Monoclinic Rh3PdGa2 from first principles

This crystal was derived from Rh3PtGa2 (P2/m) by replacing Pt by Pd.

We optimised the atoms and lattice with plane-wave r2SCAN, keeping the symmetry. For comparison we relaxed it with the hybrid HSE06, PBEsol and the machine-learned potential SevenNet-l3i5.

Computing times, on virtual CPUs of a shared AMD EPYC server
Method | k-points | One run
r2SCAN | 8×13×6 | 1.7 min on 1 CPU
PBEsol | 8×13×6 | 61 s on 1 CPU
HSE06 | 7×11×5 | 58 s on 4 CPUs
HISS | 7×11×5 | 54 s on 4 CPUs
SevenNet-l3i5 | n/a | under 1 s on 1 CPU
PBEsol+DMFT (w2dynamics) | 12×8×6 | not given
One run is the wall time to compute the 6-atom cell from scratch, at fixed geometry with those k-points, plus any analysis of its bands, orbitals and charges, which differs between methods. DMFT's k-points and times are for primitive cells, which can have fewer atoms, and one run covers its bands and all the iterations of its loop.

HSE06 tends to make a metal's bands too wide and its moments too large, so a GGA is often nearer to measurement. The density of states is a broadened average over interpolated bands, and can be 20% or more from the value at the Fermi level itself.

The crystal is monoclinic (P2/m). Its primitive cell in POSCAR format:
Rh3PdGa2
1.0
4.4461 0 -0.0686
0 2.9055 0
-1.0843 0 6.4608
Ga Rh Pd
2 3 1
Direct
0.2078 0.5 0.3198
0.7922 0.5 0.6802
0 0 0
0.2803 0 0.6468
0.7197 0 0.3532
0.5 0.5 0

Property | r2SCAN | HSE06 | PBEsol | SevenNet-l3i5
Formation energy (eV/atom) | −0.475 | −0.622 | −0.463 | −0.454
Volume per atom (Å³) | 13.87 | 13.79 | 13.69 | 14.35
Bulk modulus (GPa) | n/a | n/a | 222 | 183
Density of states at E_F (states/eV per atom) | 0.64 | 0.42 | 0.69 | n/a
Shear modulus (GPa) | n/a | n/a | 83 | 46
Debye temperature from elasticity (K) | n/a | n/a | 381 | 286
Highest phonon at Γ (cm⁻¹) | 261 | n/a | 266 | 230

It has no band gap in r2SCAN, and the states at the Fermi level are mainly Rh d. It has none in HSE06 or HISS either. Dynamical mean-field theory (PBEsol+DMFT in w2dynamics; U = 5.1 eV and J = 0.7 eV on Pd d; U = 4.5 eV and J = 0.67 eV on Rh d) describes the paramagnet at 600 K. Such results depend on U and J. The paramagnet is a Fermi liquid. It has a mass enhancement of 1.2 and no large unscreened d moment.

At 0 K, r2SCAN finds no imaginary vibration at the zone centre.